Relaxed structures: MnOF

Biaxial strain was applied to MnOF in the (100) plane. Positive strain is tensile. Indices refer to the conventional cell of the ordered crystal (Pnma). The atoms and the rest of the lattice relaxed, so that the only stress is the imposed one.

MnOF (Pnma), -0.5% biaxial strain in the (100) plane, spin-polarized, relaxed in rev-vdW-DF2 (VASP):
{"group": "Pnma", "cell": {"a": 11.383, "b": 3.7, "c": 3.221}, "sites": [["F", "4c", 0.1885, 0.25, 0.3528], ["Mn", "4c", 0.0854, 0.25, 0.8138], ["O", "4c", 0.0445, 0.75, 0.7835]]}

MnOF (Pnma), -1% biaxial strain in the (100) plane, spin-polarized, relaxed in rev-vdW-DF2 (VASP):
{"group": "Pnma", "cell": {"a": 11.442, "b": 3.681, "c": 3.204}, "sites": [["F", "4c", 0.1885, 0.25, 0.3514], ["Mn", "4c", 0.0855, 0.25, 0.8138], ["O", "4c", 0.0444, 0.75, 0.782]]}

MnOF (Pnma), -1.5% biaxial strain in the (100) plane, spin-polarized, relaxed in rev-vdW-DF2 (VASP):
{"group": "Pnma", "cell": {"a": 11.509, "b": 3.663, "c": 3.188}, "sites": [["F", "4c", 0.1884, 0.25, 0.3501], ["Mn", "4c", 0.0857, 0.25, 0.8141], ["O", "4c", 0.0442, 0.75, 0.7806]]}

MnOF (Pnma), -1.5% biaxial strain in the (100) plane, other dimensions held, spin-polarized, relaxed in rev-vdW-DF2 (VASP):
{"group": "Pnma", "cell": {"a": 11.328, "b": 3.663, "c": 3.188}, "sites": [["F", "4c", 0.1909, 0.25, 0.3483], ["Mn", "4c", 0.0867, 0.25, 0.8125], ["O", "4c", 0.0445, 0.75, 0.7796]]}
